Relaxed structures: AgLa

Biaxial strain was applied to AgLa in the (001) plane. Positive strain is tensile. The atoms and the rest of the lattice relaxed, so that the only stress is the imposed one.

AgLa (Pm-3m), -1% biaxial strain in the (001) plane, relaxed in PBE (VASP):
{"group": "P4/mmm", "cell": {"a": 3.793, "c": 3.888}, "sites": [["Ag", "1a", 0, 0, 0], ["La", "1d", 0.5, 0.5, 0.5]]}

AgLa (Pm-3m), +1% biaxial strain in the (001) plane, relaxed in PBE (VASP):
{"group": "P4/mmm", "cell": {"a": 3.87, "c": 3.763}, "sites": [["Ag", "1a", 0, 0, 0], ["La", "1d", 0.5, 0.5, 0.5]]}

AgLa (Pm-3m), +2% biaxial strain in the (001) plane, relaxed in PBE (VASP):
{"group": "P4/mmm", "cell": {"a": 3.908, "c": 3.701}, "sites": [["Ag", "1a", 0, 0, 0], ["La", "1d", 0.5, 0.5, 0.5]]}

AgLa (Pm-3m), +2% biaxial strain in the (001) plane, other dimensions held, relaxed in PBE (VASP):
{"group": "P4/mmm", "cell": {"a": 3.908, "c": 3.831}, "sites": [["Ag", "1a", 0, 0, 0], ["La", "1d", 0.5, 0.5, 0.5]]}
